Relaxed structures: V

In pure V, a fraction x of the V atoms was replaced by Nb. Every composition used one cell of 4 atoms, and the atoms and the lattice relaxed.

NbV (Pm-3m), relaxed in LDA (Quantum ESPRESSO):
{"group": "Pm-3m", "cell": {"a": 3.097}, "sites": [["Nb", "1a", 0, 0, 0], ["V", "1b", 0.5, 0.5, 0.5]]}
